Computed properties of Fe2Co3Cu3 (P-4m2)

The starting structure is that of Ni3Fe (Pm-3m), with Ni replaced by equal parts of Co and Cu in one ordered arrangement.

How was it computed?
PBE: plane-wave DFT (VASP), gave the structure
SevenNet-0: machine-learned potential, relaxed for itself

Computing times, on virtual CPUs of a shared server
Method | k-points | One run
PBE (VASP) | 10×10×5 | 2.6 min on 4 CPUs
revTPSS (VASP) | 10×10×5 | 41 min on 8 CPUs
SevenNet-0 | n/a | under 1 s on 1 CPU
One run is the wall time to compute the 8-atom cell from scratch, at fixed geometry with those k-points, plus any analysis of its bands, orbitals and charges, which differs between methods.

The density of states is a broadened average over interpolated bands, and can be 20% or more from the value at the Fermi level itself. The spins were started parallel, and another order may lie lower.

Where are the atoms?
Tetragonal, P-4m2 (No. 115), with a = 3.622 Å, c = 7.027 Å
Fe 1a (0, 0, 0), 1d (0, 0, 1/2)
Co 2g (1/2, 0, 0.257), 1c (1/2, 1/2, 1/2)
Cu 1b (1/2, 1/2, 0), 2g (0, 1/2, 0.250)

What is known of its stability?
At 0 K, SevenNet-0 finds no imaginary vibration in a supercell of 64 atoms. In PBE it is unstable against its elements.

What does the calculation predict?
Formation energy (eV/atom): PBE gives 0.097, SevenNet-0 gives 0.105
Spin moment per atom (μB): PBE gives 1.29
Volume per atom (Å³): PBE gives 11.52, SevenNet-0 gives 11.36
Bulk modulus (GPa): SevenNet-0 gives 170
Density of states at E_F (states/eV per atom): PBE gives 0.70

It has no band gap in PBE, and the states at the Fermi level are mainly Co d and Fe d.